Relaxed structures: La2NiSiO6

In La2NiSiO6, every Ni atom was replaced by Mn, Zn or Cd. Each began in the structure of La2NiSiO6, and the atoms and the lattice relaxed within its symmetry.

La2ZnSiO6 (P4/mmm), unstable to distortion according to a learned potential, relaxed in PBEsol (VASP):
{"group": "P4/mmm", "cell": {"a": 3.819, "c": 7.649}, "sites": [["La", "2h", 0.5, 0.5, 0.2634], ["O", "2e", 0, 0.5, 0.5], ["O", "2f", 0, 0.5, 0], ["O", "2g", 0, 0, 0.2204], ["Si", "1a", 0, 0, 0], ["Zn", "1b", 0, 0, 0.5]]}

La2CdSiO6 (P4/mmm), held on the lattice of La2NiSiO6, relaxed in PBEsol (VASP):
{"group": "P4/mmm", "cell": {"a": 3.736, "c": 7.708}, "sites": [["Cd", "1b", 0, 0, 0.5], ["La", "2h", 0.5, 0.5, 0.2547], ["O", "2e", 0, 0.5, 0.5], ["O", "2f", 0, 0.5, 0], ["O", "2g", 0, 0, 0.2139], ["Si", "1a", 0, 0, 0]]}
